Relaxed structures: Cu4In3Bi

The In and Bi atoms of Cu4In3Bi were arranged in different patterns on the sites that they share. All patterns used one cell of 16 atoms with 8 of these sites, and the atoms and the lattice relaxed.

Cu4In3Bi (Pmm2), relaxed in r2SCAN:
{"group": "Pmm2", "cell": {"a": 4.199, "b": 5.031, "c": 7.256}, "sites": [["Bi", "1d", 0.5, 0.5, 0.6649], ["Cu", "2g", 0, 0.244, 0.4971], ["Cu", "2h", 0.5, 0.2498, 0.0029], ["In", "1a", 0, 0, 0.8387], ["In", "1b", 0, 0.5, 0.1679], ["In", "1c", 0.5, 0, 0.3284]]}

Cu4In3Bi (Pmm2), relaxed in PBEsol:
{"group": "Pmm2", "cell": {"a": 4.177, "b": 4.991, "c": 7.21}, "sites": [["Bi", "1b", 0, 0.5, 0.6653], ["Cu", "2g", 0, 0.2495, 0.0032], ["Cu", "2h", 0.5, 0.2446, 0.4968], ["In", "1a", 0, 0, 0.3293], ["In", "1c", 0.5, 0, 0.8383], ["In", "1d", 0.5, 0.5, 0.1672]]}

Cu4In3Bi (Cm), relaxed in r2SCAN:
{"group": "Cm", "cell": {"a": 8.363, "b": 10.1, "c": 4.174, "beta": 119.75}, "sites": [["Bi", "2a", 0.0832, 0.5, 0.3296], ["Cu", "4b", 0.2495, 0.1264, 0.995], ["Cu", "4b", 0.2531, 0.3731, 0.9987], ["In", "2a", 0.085, 0, 0.3319], ["In", "4b", 0.4186, 0.2532, 0.6628]]}

Cu4In3Bi (Cm), relaxed in PBEsol:
{"group": "Cm", "cell": {"a": 8.309, "b": 10.024, "c": 4.153, "beta": 119.82}, "sites": [["Bi", "2a", 0.0838, 0.5, 0.33], ["Cu", "4b", 0.2488, 0.1262, 0.9943], ["Cu", "4b", 0.2538, 0.373, 0.9993], ["In", "2a", 0.0851, 0, 0.3319], ["In", "4b", 0.4182, 0.2521, 0.6626]]}

Cu4In3Bi (C2/m), relaxed in PBEsol:
{"group": "C2/m", "cell": {"a": 9.974, "b": 8.328, "c": 8.788, "beta": 124.54}, "sites": [["Bi", "4i", 0.0419, 0, 0.8312], ["Cu", "2c", 0, 0, 0.5], ["Cu", "2d", 0, 0.5, 0.5], ["Cu", "4e", 0.25, 0.25, 0], ["Cu", "4g", 0, 0.2565, 0], ["Cu", "4i", 0.247, 0.5, 0.4963], ["In", "4i", 0.0394, 0.5, 0.8305], ["In", "8j", 0.2077, 0.2506, 0.6654]]}

Cu4In3Bi (C2/c), relaxed in PBEsol:
{"group": "C2/c", "cell": {"a": 8.378, "b": 14.354, "c": 6.507, "beta": 129.88}, "sites": [["Bi", "4e", 0, 0.0442, 0.75], ["Cu", "8f", 0.1207, 0.3738, 0.9964], ["Cu", "8f", 0.1263, 0.1269, 0.4986], ["In", "4e", 0, 0.4563, 0.25], ["In", "8f", 0.2478, 0.2913, 0.7443]]}
